Relaxed structures: LuCoGa5

In LuCoGa5, every Lu atom was replaced by Y, Zr or Dy. Each began in the structure of LuCoGa5, and the atoms and the lattice relaxed within its symmetry.

LuCoGa5 (P4/mmm), relaxed in PBEsol (VASP):
{"group": "P4/mmm", "cell": {"a": 4.121, "c": 6.65}, "sites": [["Co", "1b", 0, 0, 0.5], ["Ga", "1c", 0.5, 0.5, 0], ["Ga", "4i", 0, 0.5, 0.3079], ["Lu", "1a", 0, 0, 0]]}

LuCoGa5 (P4/mmm), relaxed in WC (GPAW):
{"group": "P4/mmm", "cell": {"a": 4.136, "c": 6.672}, "sites": [["Co", "1b", 0, 0, 0.5], ["Ga", "1c", 0.5, 0.5, 0], ["Ga", "4i", 0, 0.5, 0.3071], ["Lu", "1a", 0, 0, 0]]}

LuCoGa5 (P4/mmm), relaxed in rSCAN (GPAW):
{"group": "P4/mmm", "cell": {"a": 4.139, "c": 6.669}, "sites": [["Co", "1b", 0, 0, 0.5], ["Ga", "1c", 0.5, 0.5, 0], ["Ga", "4i", 0, 0.5, 0.3084], ["Lu", "1a", 0, 0, 0]]}

LuCoGa5 (P4/mmm), relaxed in mBEEF (VASP):
{"group": "P4/mmm", "cell": {"a": 4.139, "c": 6.667}, "sites": [["Co", "1b", 0, 0, 0.5], ["Ga", "1c", 0.5, 0.5, 0], ["Ga", "4i", 0, 0.5, 0.308], ["Lu", "1a", 0, 0, 0]]}

YCoGa5 (P4/mmm), relaxed in PBEsol (VASP):
{"group": "P4/mmm", "cell": {"a": 4.158, "c": 6.729}, "sites": [["Co", "1b", 0, 0, 0.5], ["Ga", "1c", 0.5, 0.5, 0], ["Ga", "4i", 0, 0.5, 0.3111], ["Y", "1a", 0, 0, 0]]}

YCoGa5 (P4/mmm), relaxed in mBEEF (VASP):
{"group": "P4/mmm", "cell": {"a": 4.167, "c": 6.78}, "sites": [["Co", "1b", 0, 0, 0.5], ["Ga", "1c", 0.5, 0.5, 0], ["Ga", "4i", 0, 0.5, 0.3103], ["Y", "1a", 0, 0, 0]]}

ZrCoGa5 (P4/mmm), relaxed in PBEsol (VASP):
{"group": "P4/mmm", "cell": {"a": 4.077, "c": 6.582}, "sites": [["Co", "1b", 0, 0, 0.5], ["Ga", "1c", 0.5, 0.5, 0], ["Ga", "4i", 0, 0.5, 0.3048], ["Zr", "1a", 0, 0, 0]]}

ZrCoGa5 (P4/mmm), relaxed in WC (GPAW):
{"group": "P4/mmm", "cell": {"a": 4.091, "c": 6.612}, "sites": [["Co", "1b", 0, 0, 0.5], ["Ga", "1c", 0.5, 0.5, 0], ["Ga", "4i", 0, 0.5, 0.3044], ["Zr", "1a", 0, 0, 0]]}

ZrCoGa5 (P4/mmm), relaxed in rSCAN (GPAW):
{"group": "P4/mmm", "cell": {"a": 4.089, "c": 6.615}, "sites": [["Co", "1b", 0, 0, 0.5], ["Ga", "1c", 0.5, 0.5, 0], ["Ga", "4i", 0, 0.5, 0.3057], ["Zr", "1a", 0, 0, 0]]}

ZrCoGa5 (P4/mmm), relaxed in mBEEF (VASP):
{"group": "P4/mmm", "cell": {"a": 4.088, "c": 6.599}, "sites": [["Co", "1b", 0, 0, 0.5], ["Ga", "1c", 0.5, 0.5, 0], ["Ga", "4i", 0, 0.5, 0.3033], ["Zr", "1a", 0, 0, 0]]}

ZrCoGa5 (P4/mmm), held on the lattice of LuCoGa5, relaxed in PBEsol (VASP):
{"group": "P4/mmm", "cell": {"a": 4.12, "c": 6.649}, "sites": [["Co", "1b", 0, 0, 0.5], ["Ga", "1c", 0.5, 0.5, 0], ["Ga", "4i", 0, 0.5, 0.3054], ["Zr", "1a", 0, 0, 0]]}

ZrCoGa5 (P4/mmm), held on the lattice of LuCoGa5, relaxed in mBEEF (VASP):
{"group": "P4/mmm", "cell": {"a": 4.139, "c": 6.667}, "sites": [["Co", "1b", 0, 0, 0.5], ["Ga", "1c", 0.5, 0.5, 0], ["Ga", "4i", 0, 0.5, 0.3056], ["Zr", "1a", 0, 0, 0]]}
